Relaxed structures: CaMgC2N4

In CaMgC2N4, one Ca atom in 4 was replaced by Na or Sr. All runs used one cell of 32 atoms, in which the atoms and the lattice relaxed.

Na substituting for Ca in CaMgC2N4 (C2/m), 1 in 4, spin-polarized, relaxed in PBEsol (VASP):
{"group": "C2/m", "cell": {"a": 12.074, "b": 6.801, "c": 9.874, "beta": 101.03}, "sites": [["C", "4i", 0.1369, 0.5, 0.7521], ["C", "4i", 0.1397, 0, 0.7535], ["C", "8j", 0.1392, 0.2516, 0.2532], ["Ca", "2b", 0, 0.5, 0], ["Ca", "4h", 0, 0.2493, 0.5], ["Mg", "4e", 0.25, 0.25, 0], ["Mg", "4i", 0.2497, 0, 0.4996], ["N", "4i", 0.1168, 0.5, 0.6249], ["N", "4i", 0.1168, 0, 0.6257], ["N", "4i", 0.1564, 0.5, 0.8791], ["N", "4i", 0.1623, 0, 0.8799], ["N", "8j", 0.1208, 0.255, 0.127], ["N", "8j", 0.1573, 0.2491, 0.3813], ["Na", "2a", 0, 0, 0]]}

Sr substituting for Ca in CaMgC2N4 (C2/m), 1 in 4, relaxed in PBEsol (VASP):
{"group": "C2/m", "cell": {"a": 12.194, "b": 6.961, "c": 9.854, "beta": 101.53}, "sites": [["C", "4i", 0.1366, 0.5, 0.7517], ["C", "4i", 0.1403, 0, 0.751], ["C", "8j", 0.1401, 0.2554, 0.2545], ["Ca", "2b", 0, 0.5, 0], ["Ca", "4h", 0, 0.2499, 0.5], ["Mg", "4e", 0.25, 0.25, 0], ["Mg", "4i", 0.2497, 0, 0.4989], ["N", "4i", 0.1166, 0.5, 0.6239], ["N", "4i", 0.1167, 0, 0.6233], ["N", "4i", 0.156, 0.5, 0.8796], ["N", "4i", 0.1629, 0, 0.8787], ["N", "8j", 0.1218, 0.2601, 0.1271], ["N", "8j", 0.1573, 0.2506, 0.3823], ["Sr", "2a", 0, 0, 0]]}
